Relaxed structures: C10H4N2S2

Hydrostatic pressure was applied to C10H4N2S2. The atoms and the lattice relaxed at each pressure.

C10H4N2S2 (P-1), relaxed in r2SCAN+D3(BJ) (our DFT code):
{"group": "P-1", "cell": {"a": 3.768, "b": 7.408, "c": 8.062, "alpha": 87.13, "beta": 85.07, "gamma": 81.91}, "sites": [["C", "2i", 0.2511, 0.0054, 0.8027], ["C", "2i", 0.3613, 0.8308, 0.7426], ["C", "2i", 0.3994, 0.4731, 0.2742], ["C", "2i", 0.4697, 0.321, 0.1745], ["C", "2i", 0.486, 0.5615, 0.567], ["H", "2i", 0.2653, 0.6044, 0.2328], ["H", "2i", 0.3979, 0.3174, 0.0479], ["N", "2i", 0.1571, 0.1515, 0.8488], ["S", "2i", 0.2915, 0.785, 0.5408]]}

C10H4N2S2 (P-1), relaxed in HSE06+D3(BJ) (our DFT code):
{"group": "P-1", "cell": {"a": 3.792, "b": 7.403, "c": 8.118, "alpha": 87.78, "beta": 85.73, "gamma": 81.55}, "sites": [["C", "2i", 0.2516, 0.0079, 0.8011], ["C", "2i", 0.3629, 0.8323, 0.7407], ["C", "2i", 0.3964, 0.4713, 0.2765], ["C", "2i", 0.4665, 0.3179, 0.1773], ["C", "2i", 0.4867, 0.5623, 0.5668], ["H", "2i", 0.2609, 0.6022, 0.2352], ["H", "2i", 0.3933, 0.3135, 0.0516], ["N", "2i", 0.1574, 0.1535, 0.8475], ["S", "2i", 0.2909, 0.7848, 0.5414]]}

C10H4N2S2 (P-1), relaxed in LDA (SIESTA):
{"group": "P-1", "cell": {"a": 3.559, "b": 7.224, "c": 7.806, "alpha": 85.5, "beta": 84.4, "gamma": 84.28}, "sites": [["C", "2i", 0.2403, 0.0152, 0.8024], ["C", "2i", 0.3603, 0.8371, 0.7432], ["C", "2i", 0.3836, 0.472, 0.2666], ["C", "2i", 0.4556, 0.3157, 0.1661], ["C", "2i", 0.4874, 0.5631, 0.5683], ["H", "2i", 0.2303, 0.6082, 0.2215], ["H", "2i", 0.3707, 0.3071, 0.0325], ["N", "2i", 0.1341, 0.1662, 0.8484], ["S", "2i", 0.2843, 0.7891, 0.5362]]}

C10H4N2S2 (P-1), at 2 GPa, relaxed in r2SCAN+D3(BJ) (our DFT code):
{"group": "P-1", "cell": {"a": 3.571, "b": 7.266, "c": 7.789, "alpha": 84.8, "beta": 84.97, "gamma": 82.91}, "sites": [["C", "2i", 0.2581, 0.0039, 0.8057], ["C", "2i", 0.3669, 0.8284, 0.7461], ["C", "2i", 0.3911, 0.4797, 0.2671], ["C", "2i", 0.4587, 0.3282, 0.166], ["C", "2i", 0.4874, 0.5605, 0.5683], ["H", "2i", 0.2517, 0.6142, 0.2234], ["H", "2i", 0.3796, 0.3273, 0.0357], ["N", "2i", 0.164, 0.1512, 0.8509], ["S", "2i", 0.2899, 0.7881, 0.538]]}

C10H4N2S2 (P-1), at 2 GPa, relaxed in rVV10 (our DFT code):
{"group": "P-1", "cell": {"a": 3.583, "b": 7.288, "c": 7.79, "alpha": 84.31, "beta": 85.9, "gamma": 83.22}, "sites": [["C", "2i", 0.2622, 0.0028, 0.806], ["C", "2i", 0.3712, 0.8279, 0.7467], ["C", "2i", 0.3859, 0.4806, 0.2656], ["C", "2i", 0.4513, 0.3295, 0.1646], ["C", "2i", 0.4888, 0.56, 0.5685], ["H", "2i", 0.2447, 0.6154, 0.2205], ["H", "2i", 0.3688, 0.3295, 0.0332], ["N", "2i", 0.1665, 0.1503, 0.8506], ["S", "2i", 0.2889, 0.789, 0.5364]]}

C10H4N2S2 (P-1), at 2 GPa, relaxed in HSE06+D3(BJ) (our DFT code):
{"group": "P-1", "cell": {"a": 3.576, "b": 7.247, "c": 7.808, "alpha": 85.07, "beta": 85.46, "gamma": 82.89}, "sites": [["C", "2i", 0.2579, 0.0052, 0.8047], ["C", "2i", 0.368, 0.8289, 0.7448], ["C", "2i", 0.3897, 0.4789, 0.2682], ["C", "2i", 0.4573, 0.3266, 0.1673], ["C", "2i", 0.4878, 0.561, 0.5683], ["H", "2i", 0.2499, 0.6134, 0.2241], ["H", "2i", 0.3783, 0.3255, 0.037], ["N", "2i", 0.1635, 0.1519, 0.8499], ["S", "2i", 0.2901, 0.7879, 0.5383]]}

C10H4N2S2 (P-1), at 2 GPa, relaxed in LDA (SIESTA):
{"group": "P-1", "cell": {"a": 3.423, "b": 7.08, "c": 7.667, "alpha": 84.82, "beta": 84.56, "gamma": 86.88}, "sites": [["C", "2i", 0.229, 0.0162, 0.8036], ["C", "2i", 0.3526, 0.8376, 0.7453], ["C", "2i", 0.3942, 0.4733, 0.2606], ["C", "2i", 0.4678, 0.3165, 0.1594], ["C", "2i", 0.4834, 0.563, 0.5694], ["H", "2i", 0.2394, 0.6101, 0.2142], ["H", "2i", 0.3846, 0.3077, 0.0227], ["N", "2i", 0.1161, 0.1677, 0.8481], ["S", "2i", 0.2854, 0.7907, 0.5333]]}

C10H4N2S2 (P-1), at 4 GPa, relaxed in r2SCAN+D3(BJ) (our DFT code):
{"group": "P-1", "cell": {"a": 3.457, "b": 7.155, "c": 7.667, "alpha": 84.15, "beta": 85.12, "gamma": 84.32}, "sites": [["C", "2i", 0.2516, 0.0061, 0.8064], ["C", "2i", 0.363, 0.8298, 0.7472], ["C", "2i", 0.3931, 0.4803, 0.2631], ["C", "2i", 0.462, 0.3281, 0.1616], ["C", "2i", 0.4857, 0.5608, 0.5689], ["H", "2i", 0.2509, 0.6157, 0.218], ["H", "2i", 0.3822, 0.3269, 0.029], ["N", "2i", 0.154, 0.1542, 0.8512], ["S", "2i", 0.2879, 0.7901, 0.5356]]}

C10H4N2S2 (P-1), at 4 GPa, relaxed in rVV10 (our DFT code):
{"group": "P-1", "cell": {"a": 3.473, "b": 7.192, "c": 7.682, "alpha": 83.95, "beta": 85.45, "gamma": 84.25}, "sites": [["C", "2i", 0.2517, 0.0065, 0.8068], ["C", "2i", 0.3623, 0.8304, 0.7476], ["C", "2i", 0.3923, 0.4801, 0.2622], ["C", "2i", 0.4612, 0.3279, 0.1608], ["C", "2i", 0.4858, 0.5606, 0.5689], ["H", "2i", 0.249, 0.6156, 0.2161], ["H", "2i", 0.3799, 0.3272, 0.0276], ["N", "2i", 0.1539, 0.1552, 0.8514], ["S", "2i", 0.2863, 0.7912, 0.534]]}

C10H4N2S2 (P-1), at 4 GPa, relaxed in HSE06+D3(BJ) (our DFT code):
{"group": "P-1", "cell": {"a": 3.456, "b": 7.137, "c": 7.669, "alpha": 84.15, "beta": 85.51, "gamma": 84.33}, "sites": [["C", "2i", 0.2534, 0.0069, 0.8053], ["C", "2i", 0.3657, 0.8298, 0.7461], ["C", "2i", 0.3901, 0.48, 0.2639], ["C", "2i", 0.4584, 0.3272, 0.1626], ["C", "2i", 0.4866, 0.5611, 0.569], ["H", "2i", 0.2475, 0.6156, 0.2183], ["H", "2i", 0.3779, 0.3262, 0.0299], ["N", "2i", 0.1557, 0.1543, 0.8501], ["S", "2i", 0.2883, 0.7898, 0.5359]]}

C10H4N2S2 (P-1), at 4 GPa, relaxed in LDA (SIESTA):
{"group": "P-1", "cell": {"a": 3.335, "b": 6.975, "c": 7.58, "alpha": 84.66, "beta": 84.99, "gamma": 89.03}, "sites": [["C", "2i", 0.2192, 0.0174, 0.8038], ["C", "2i", 0.3451, 0.8383, 0.7466], ["C", "2i", 0.4027, 0.4735, 0.2568], ["C", "2i", 0.4787, 0.316, 0.155], ["C", "2i", 0.4801, 0.563, 0.57], ["H", "2i", 0.2454, 0.6099, 0.2098], ["H", "2i", 0.3977, 0.3065, 0.016], ["N", "2i", 0.1, 0.169, 0.847], ["S", "2i", 0.2862, 0.7915, 0.5308]]}
